Relaxed structures: In2PAs

In In2PAs, every P atom was replaced by N or Sb. Each began in the structure of In2PAs, and the atoms and the lattice relaxed within its symmetry.

In2NAs (I-42d), relaxed in PBEsol (GPAW):
{"group": "I-42d", "cell": {"a": 5.566, "c": 10.725}, "sites": [["As", "4a", 0, 0, 0], ["In", "8d", 0.1835, 0.75, 0.625], ["N", "4b", 0, 0, 0.5]]}

In2SbAs (I-42d), relaxed in PBEsol (GPAW):
{"group": "I-42d", "cell": {"a": 6.299, "c": 12.546}, "sites": [["As", "4a", 0, 0, 0], ["In", "8d", 0.2279, 0.75, 0.125], ["Sb", "4b", 0, 0, 0.5]]}
